Computed properties of ZrSnS2TeSe (Pc)

ZrSnS2TeSe was modelled from ZrSnS2Se2 (Cc; itself made from SnS2 by substitution) by making a 2 + 2 superlattice of Se and Te (100) planes (on the ordered crystal's own axes).

How was it computed?
PBEsol: plane-wave DFT (GPAW), gave the structure
SevenNet-l3i5: machine-learned potential, relaxed for itself
rSCAN: meta-GGA DFT (VASP), at the PBEsol geometry

Computing times, on virtual CPUs of a shared Intel Xeon server
Method | k-points | One run
PBEsol (GPAW) | 4×4×3 | 6 min on 8 CPUs
rSCAN (VASP) | 4×4×3 | not given
SevenNet-l3i5 | n/a | under 1 s on 1 CPU
One run is the wall time to compute the 24-atom cell from scratch, at fixed geometry with those k-points, plus any analysis of its bands, orbitals and charges, which differs between methods.

The formation energy's elemental references include the S8 molecule. The density of states is a broadened average over interpolated bands, and can be 20% or more from the value at the Fermi level itself.

Where are the atoms?
data_ZrSnS2TeSe
_symmetry_space_group_name_H-M 'Pc'
_symmetry_Int_Tables_number 7
_cell_length_a 7.596
_cell_length_b 11.153
_cell_length_c 7.322
_cell_angle_alpha 90
_cell_angle_beta 90.25
_cell_angle_gamma 90
loop_
_atom_site_label
_atom_site_fract_x
_atom_site_fract_y
_atom_site_fract_z
S1 0.1303 0.0331 0.146
S2 0.6085 0.4794 0.1194
S3 0.3984 0.2475 0.3666
S4 0.8881 0.2713 0.3637
Te1 0.1289 0.5297 0.1258
Se1 0.6164 0.0152 0.6678
Te2 0.3863 0.2324 0.8282
Se2 0.8832 0.7339 0.3557
Zr1 0.3513 0.0276 0.4106
Zr2 0.8211 0.4962 0.3723
Sn1 0.1396 0.2691 0.1211
Sn2 0.6478 0.2222 0.1229

What is known of its stability?
At 0 K, SevenNet-l3i5 finds no imaginary vibration at the zone centre.

What does the calculation predict?
Property | PBEsol | SevenNet-l3i5 | rSCAN
Formation energy (eV/atom) | −0.796 | −0.794 | n/a
Volume per atom (Å³) | 25.85 | 27.70 | n/a
Bulk modulus (GPa) | n/a | 28 | n/a
Density of states within 0.4 eV of E_F (states/eV per atom) | 0.25 | n/a | 0.18

It has no band gap in PBEsol.